Computed properties of Ag3POSe3 (Cm)

This crystal was built from Cu3POSe3 (Cm) by replacing Cu by Ag.

Structure relaxed by r2SCAN in the program VASP. Also run on that structure: the hybrid HSE06 (VASP). Relaxed separately: PBEsol (Quantum ESPRESSO) and the machine-learned potential SevenNet-0.

Computing times, on virtual CPUs of a shared Intel Xeon server
Method | k-points | One run
r2SCAN (VASP) | 7×7×7 | not given
PBEsol (Quantum ESPRESSO) | 7×7×7 | 5.4 min on 8 CPUs
HSE06 (VASP) | 6×6×6 | not given
SevenNet-0 | n/a | under 1 s on 1 CPU
One run is the wall time to compute the 8-atom cell from scratch, at fixed geometry with those k-points, plus any analysis of its bands, orbitals and charges, which differs between methods. HSE06 (VASP) takes its exact exchange from every second k-point along each axis.

The formation energy's elemental references include orthorhombic P. The density of states is a broadened average over interpolated bands, and can be 20% or more from the value at the Fermi level itself.

The crystal is monoclinic (Cm). Its primitive cell in POSCAR format:
Ag3POSe3
1.0
4.472 -3.9514 -0.0411
4.472 3.9514 -0.0411
-4.4355 0 5.1946
O P Ag Se
1 1 3 3
Direct
0.4601 0.4601 0.7705
0.3881 0.3881 0.9187
0.0071 0.0071 0.9837
0.5628 0.1524 0.4414
0.1524 0.5628 0.4414
0.0556 0.0556 0.6507
0.7073 0.2543 0.175
0.2543 0.7073 0.175

At 0 K, SevenNet-0 finds no imaginary vibration in a supercell of 64 atoms.

Property | Method and value
Band gap (eV) | r2SCAN gives 0.44, HSE06 gives 1.05, PBEsol gives 0.00
Formation energy (eV/atom) | r2SCAN gives −0.417, PBEsol gives −0.315, SevenNet-0 gives −0.373
Volume per atom (Å³) | r2SCAN gives 22.77, PBEsol gives 22.04, SevenNet-0 gives 23.87
Bulk modulus (GPa) | SevenNet-0 gives 25
Density of states at E_F (states/eV per atom) | PBEsol gives 0.01

In r2SCAN the gap is indirect; the valence edge is mainly Se p and Ag d; the conduction edge is mainly Ag s and Se s.